Triclinic In5As2P2Sb from first principles

In5As2P2Sb was derived from In5As4Sb (I-4; itself made from InAs by substitution) by replacing 50% of the As by P in an ordered pattern.

How was it computed?
Structure relaxed by r2SCAN in the program VASP. Also run on that structure: the hybrid HSE06 (VASP). Relaxed separately: PBEsol (GPAW).

Computing times, on virtual CPUs of a shared AMD EPYC server
Method | k-points | One run
r2SCAN (VASP) | 5×5×5 | not given
r2SCAN (GPAW) | 5×5×5 | 10 min on 8 CPUs
PBEsol (GPAW) | 5×5×5 | 4.2 min on 8 CPUs
mBJ (VASP) | 5×5×5 | not given
r2SCAN-L (VASP) | 5×5×5 | not given
HSE06 (VASP) | 3×3×3 | not given
HSE12 (VASP) | 3×3×3 | not given
One run is the wall time to compute the 10-atom cell from scratch, at fixed geometry with those k-points, plus any analysis of its bands, orbitals and charges, which differs between methods.

Spin-orbit coupling is left out of the properties listed below, though the crystal holds Sb. The formation energy's elemental references include orthorhombic P.

Where are the atoms?
data_In5As2P2Sb
_symmetry_space_group_name_H-M 'P1'
_symmetry_Int_Tables_number 1
_cell_length_a 6.116
_cell_length_b 7.482
_cell_length_c 7.485
_cell_angle_alpha 80.41
_cell_angle_beta 65.9
_cell_angle_gamma 65.88
loop_
_atom_site_label
_atom_site_fract_x
_atom_site_fract_y
_atom_site_fract_z
P1 0.3474 0.7052 0.0988
As1 0.1474 0.296 0.9071
P2 0.5564 0.0954 0.2938
As2 0.9469 0.9038 0.7033
In1 0.2802 0.6051 0.8185
In2 0.679 0.3972 0.1878
In3 0.1316 0.1856 0.597
In4 0.4983 0.9956 0.0075
In5 0.9112 0.8165 0.3891
Sb1 0.7516 0.4997 0.4971

What does the calculation predict?
Property | Method and value
Band gap (eV) | r2SCAN gives 0.39, HSE06 gives 0.68, PBEsol gives 0.00
Formation energy (eV/atom) | r2SCAN gives −0.339, PBEsol gives −0.175
Volume per atom (Å³) | r2SCAN gives 28.54, PBEsol gives 27.99
Harmonic-mean electron mass (m_e) | r2SCAN gives 0.029
Harmonic-mean hole mass (m_e) | r2SCAN gives 0.08

In r2SCAN the gap is direct.

What is known of its stability?
At 0 K, the machine-learned potential MACE-MPA-0 finds no imaginary vibration in a supercell of 80 atoms.